Relaxed structures: WReO6

Hydrostatic pressure was applied to WReO6. The atoms and the lattice relaxed at each pressure.

WReO6 (P4/mmm), at 2.5 GPa, relaxed in PBE (VASP):
{"group": "P4/mmm", "cell": {"a": 3.8, "c": 7.604}, "sites": [["O", "2e", 0, 0.5, 0.5], ["O", "2f", 0, 0.5, 0], ["O", "2g", 0, 0, 0.2527], ["Re", "1b", 0, 0, 0.5], ["W", "1a", 0, 0, 0]]}

WReO6 (P4/mmm), at 5 GPa, relaxed in PBE (VASP):
{"group": "P4/mmm", "cell": {"a": 3.788, "c": 7.579}, "sites": [["O", "2e", 0, 0.5, 0.5], ["O", "2f", 0, 0.5, 0], ["O", "2g", 0, 0, 0.2526], ["Re", "1b", 0, 0, 0.5], ["W", "1a", 0, 0, 0]]}

WReO6 (P4/mmm), at 7.5 GPa, relaxed in PBE (VASP):
{"group": "P4/mmm", "cell": {"a": 3.776, "c": 7.555}, "sites": [["O", "2e", 0, 0.5, 0.5], ["O", "2f", 0, 0.5, 0], ["O", "2g", 0, 0, 0.2526], ["Re", "1b", 0, 0, 0.5], ["W", "1a", 0, 0, 0]]}

WReO6 (P4/mmm), at 10 GPa, relaxed in PBE (VASP):
{"group": "P4/mmm", "cell": {"a": 3.764, "c": 7.532}, "sites": [["O", "2e", 0, 0.5, 0.5], ["O", "2f", 0, 0.5, 0], ["O", "2g", 0, 0, 0.2525], ["Re", "1b", 0, 0, 0.5], ["W", "1a", 0, 0, 0]]}
